Magnetic moments of CaCr2CGe (Cmcm)

The starting structure is that of DyFe2SiC (Cmcm), with Fe replaced by Cr, Dy replaced by Ca, and Si replaced by Ge.

Method
VASP relaxed the atoms and the lattice in PBE, with PBE PAW potentials (C, Ca_pv, Cr_pv, Ge_d), a 520 eV cutoff, Gaussian smearing of 0.1 eV and 7×7×4 k-points along the computed cell's own vectors. The spins are collinear and spin–orbit coupling is left out, so no moment has an orbital part. An atom's moment is the part within a sphere round it, so the atoms' moments needn't add up to the cell's. In a test, a search of spin orders like the one below ended with antiparallel spins for three in four known antiferromagnets, and with parallel ones for seven in eight ferromagnets.

Computing times, on virtual CPUs of a shared Intel Xeon server
Method | k-points | Work | Runs | Total CPU time
PBE (VASP) | 7×7×4 | 1 cell of 10 atoms, relaxed | 7 | 4 h
A total includes any relaxation, mostly from another method's geometry, and further runs for band edges, spin states, other properties or references, whose cells and meshes can differ.

The PBE formation energy is against the pure elements, each relaxed by the same method, and has no fitted corrections. In a test on known compounds, such values lay typically 0.05 eV per atom from measured enthalpies, and over 0.18 in one case of ten. It doesn't show whether the crystal is stable against other compounds.

Structure
The crystal is orthorhombic (Cmcm). Its 10-atom cell in fractional coordinates:
a, b, c = 5.623, 5.623, 7.09 Å; α, β, γ = 90°, 90°, 138.61°
C 0.5 0.5 0.5
C 0.5 0.5 0
Ca 0.0399 0.9601 0.75
Ca 0.9601 0.0399 0.25
Cr 0.3308 0.6692 0.5723
Cr 0.6692 0.3308 0.0723
Cr 0.3308 0.6692 0.9277
Cr 0.6692 0.3308 0.4277
Ge 0.7597 0.2403 0.75
Ge 0.2403 0.7597 0.25

Spin moments in μB, in the same order of atoms:
PBE: 0.00 0.00 0.00 0.00 0.00 0.00 0.00 0.00 0.00 0.00

Results
Property | Method and value
Net spin moment of the 10-atom cell | PBE gives 0.00 μB
Formation energy | PBE gives −0.050 eV/atom
Volume | PBE gives 14.82 Å³ per atom

In PBE the state given has no atom with a moment of 0.1 μB or more, and no gap or one of under 0.1 eV. Its spins started with sizes of 3 μB on Cr. The crystal was first relaxed from a start with parallel spins, and two other patterns of signs were then tried at that geometry. The first state is the one given. The nearest other had no atom with a moment of 0.1 μB or more, with a net moment of 0.00 μB for this cell, and lay within 1 meV per atom of Cr of it, above or below. So small a difference leaves the true order open. The relaxation kept the symmetry of the atoms and their starting spins. Any distortions of under 0.02 Å were then averaged out.